Relaxed structures: NaNCO

Hydrostatic pressure was applied to NaNCO. The atoms and the lattice relaxed at each pressure.

NaNCO (R3m), relaxed in r2SCAN+rVV10 (VASP):
{"group": "R3m", "cell": {"a": 3.508, "c": 15.063}, "sites": [["C", "3a", 0, 0, 0.0011], ["N", "3a", 0, 0, 0.9225], ["Na", "3a", 0, 0, 0.5039], ["O", "3a", 0, 0, 0.0825]]}

NaNCO (R3m), relaxed in LDA (SIESTA):
{"group": "R3m", "cell": {"a": 3.452, "c": 14.981}, "sites": [["C", "3a", 0, 0, 0.9984], ["N", "3a", 0, 0, 0.0791], ["Na", "3a", 0, 0, 0.4966], ["O", "3a", 0, 0, 0.916]]}

NaNCO (R3m), at 2.5 GPa, relaxed in r2SCAN (VASP):
{"group": "R3m", "cell": {"a": 3.436, "c": 15.028}, "sites": [["C", "3a", 0, 0, 0.0014], ["N", "3a", 0, 0, 0.9227], ["Na", "3a", 0, 0, 0.503], ["O", "3a", 0, 0, 0.0828]]}

NaNCO (R3m), at 2.5 GPa, relaxed in PBEsol (VASP):
{"group": "R3m", "cell": {"a": 3.463, "c": 15.069}, "sites": [["C", "3a", 0, 0, 0.9988], ["N", "3a", 0, 0, 0.0777], ["Na", "3a", 0, 0, 0.4962], ["O", "3a", 0, 0, 0.9174]]}

NaNCO (R3m), at 2.5 GPa, relaxed in r2SCAN+rVV10 (VASP):
{"group": "R3m", "cell": {"a": 3.393, "c": 15.044}, "sites": [["C", "3a", 0, 0, 0.0015], ["N", "3a", 0, 0, 0.9229], ["Na", "3a", 0, 0, 0.5028], ["O", "3a", 0, 0, 0.0828]]}

NaNCO (R3m), at 2.5 GPa, relaxed in LDA (SIESTA):
{"group": "R3m", "cell": {"a": 3.341, "c": 14.994}, "sites": [["C", "3a", 0, 0, 0.9982], ["N", "3a", 0, 0, 0.0786], ["Na", "3a", 0, 0, 0.4972], ["O", "3a", 0, 0, 0.916]]}

NaNCO (R3m), at 5 GPa, relaxed in r2SCAN (VASP):
{"group": "R3m", "cell": {"a": 3.344, "c": 15.018}, "sites": [["C", "3a", 0, 0, 0.9985], ["N", "3a", 0, 0, 0.0771], ["Na", "3a", 0, 0, 0.4973], ["O", "3a", 0, 0, 0.9171]]}

NaNCO (R3m), at 5 GPa, relaxed in PBEsol (VASP):
{"group": "R3m", "cell": {"a": 3.359, "c": 15.069}, "sites": [["C", "3a", 0, 0, 0.9986], ["N", "3a", 0, 0, 0.0773], ["Na", "3a", 0, 0, 0.4969], ["O", "3a", 0, 0, 0.9172]]}

NaNCO (R3m), at 5 GPa, relaxed in r2SCAN+rVV10 (VASP):
{"group": "R3m", "cell": {"a": 3.313, "c": 15.026}, "sites": [["C", "3a", 0, 0, 0.9985], ["N", "3a", 0, 0, 0.077], ["Na", "3a", 0, 0, 0.4973], ["O", "3a", 0, 0, 0.9171]]}

NaNCO (R3m), at 5 GPa, relaxed in LDA (SIESTA):
{"group": "R3m", "cell": {"a": 3.256, "c": 15.014}, "sites": [["C", "3a", 0, 0, 0.0019], ["N", "3a", 0, 0, 0.9218], ["Na", "3a", 0, 0, 0.5023], ["O", "3a", 0, 0, 0.0839]]}

NaNCO (R3m), at 7.5 GPa, relaxed in r2SCAN (VASP):
{"group": "R3m", "cell": {"a": 3.274, "c": 15.011}, "sites": [["C", "3a", 0, 0, 0.0016], ["N", "3a", 0, 0, 0.9231], ["Na", "3a", 0, 0, 0.5023], ["O", "3a", 0, 0, 0.0829]]}

NaNCO (R3m), at 7.5 GPa, relaxed in PBEsol (VASP):
{"group": "R3m", "cell": {"a": 3.279, "c": 15.076}, "sites": [["C", "3a", 0, 0, 0.0016], ["N", "3a", 0, 0, 0.923], ["Na", "3a", 0, 0, 0.5026], ["O", "3a", 0, 0, 0.0828]]}

NaNCO (R3m), at 7.5 GPa, relaxed in r2SCAN+rVV10 (VASP):
{"group": "R3m", "cell": {"a": 3.244, "c": 15.03}, "sites": [["C", "3a", 0, 0, 0.0016], ["N", "3a", 0, 0, 0.9233], ["Na", "3a", 0, 0, 0.5023], ["O", "3a", 0, 0, 0.0829]]}

NaNCO (R3m), at 7.5 GPa, relaxed in LDA (SIESTA):
{"group": "R3m", "cell": {"a": 3.189, "c": 15.03}, "sites": [["C", "3a", 0, 0, 0.002], ["N", "3a", 0, 0, 0.9221], ["Na", "3a", 0, 0, 0.5021], ["O", "3a", 0, 0, 0.0838]]}

NaNCO (R3m), at 10 GPa, relaxed in r2SCAN (VASP):
{"group": "R3m", "cell": {"a": 3.213, "c": 15.014}, "sites": [["C", "3a", 0, 0, 0.9983], ["N", "3a", 0, 0, 0.0766], ["Na", "3a", 0, 0, 0.4979], ["O", "3a", 0, 0, 0.9171]]}

NaNCO (R3m), at 10 GPa, relaxed in PBEsol (VASP):
{"group": "R3m", "cell": {"a": 3.212, "c": 15.091}, "sites": [["C", "3a", 0, 0, 0.0016], ["N", "3a", 0, 0, 0.9233], ["Na", "3a", 0, 0, 0.5023], ["O", "3a", 0, 0, 0.0827]]}

NaNCO (R3m), at 10 GPa, relaxed in r2SCAN+rVV10 (VASP):
{"group": "R3m", "cell": {"a": 3.184, "c": 15.037}, "sites": [["C", "3a", 0, 0, 0.0017], ["N", "3a", 0, 0, 0.9235], ["Na", "3a", 0, 0, 0.5019], ["O", "3a", 0, 0, 0.0828]]}

NaNCO (R3m), at 10 GPa, relaxed in LDA (SIESTA):
{"group": "R3m", "cell": {"a": 3.133, "c": 15.045}, "sites": [["C", "3a", 0, 0, 0.002], ["N", "3a", 0, 0, 0.9224], ["Na", "3a", 0, 0, 0.5019], ["O", "3a", 0, 0, 0.0836]]}
